Relaxed structures: K2PtC2

In K2PtC2, every K atom was replaced by Na, Rb or Cs. Each began in the structure of K2PtC2, and the atoms and the lattice relaxed within its symmetry.

Cs2PtC2 (P-3m1), relaxed in PBE (VASP):
{"group": "P-3m1", "cell": {"a": 5.765, "c": 5.238}, "sites": [["C", "2c", 0, 0, 0.1219], ["Cs", "2d", "1/3", "2/3", 0.7719], ["Pt", "1b", 0, 0, 0.5]]}

Rb2PtC2 (P-3m1), held on the lattice of K2PtC2, relaxed in PBE (VASP):
{"group": "P-3m1", "cell": {"a": 5.216, "c": 5.221}, "sites": [["C", "2c", 0, 0, 0.1219], ["Pt", "1b", 0, 0, 0.5], ["Rb", "2d", "1/3", "2/3", 0.781]]}
